Trigonal Sn4SiC5 from first principles

This crystal was derived from Ge4SiC5 (R3m; itself made from C by substitution) by replacing Ge by Sn.

Method
The geometry is from r2SCAN+rVV10 (VASP, 520 eV cutoff) under symmetry constraints.

Computing times, on virtual CPUs of a shared Intel Xeon server
Method | k-points | One run
r2SCAN+rVV10 (VASP) | 11×11×11 | 3.4 min on 8 CPUs
One run is the wall time to compute the 10-atom cell from scratch, at fixed geometry with those k-points, plus any analysis of its bands, orbitals and charges, which differs between methods.

A machine-learned potential finds that this structure, once disturbed, distorts and gains at least 419 meV per atom. The formation energy's elemental references include diamond-cubic C. The density of states is a broadened average over interpolated bands, and can be 20% or more from the value at the Fermi level itself.

Structure
The crystal is trigonal (R3m). Its primitive cell in POSCAR format:
Sn4SiC5
1.0
-3.3041 0 0
1.6521 -2.8614 0
1.6521 0.9538 17.2156
C Si Sn
5 1 4
Direct
0.2831 0.6415 0.9246
0.2258 0.6129 0.8387
0.4399 0.2199 0.6598
0.7568 0.3784 0.1352
0.071 0.0355 0.1066
0.634 0.817 0.451
0.9875 0.9938 0.9813
0.5209 0.2604 0.7813
0.7367 0.8683 0.605
0.8443 0.4222 0.2665

Stability
In r2SCAN+rVV10 it is unstable against its elements.

Properties
Property | r2SCAN+rVV10
Formation energy (eV/atom) | 1.233
Volume per atom (Å³) | 16.28
Density of states at E_F (states/eV per atom) | 0.18

It has no band gap in r2SCAN+rVV10, and the states at the Fermi level are mainly Sn p and C p.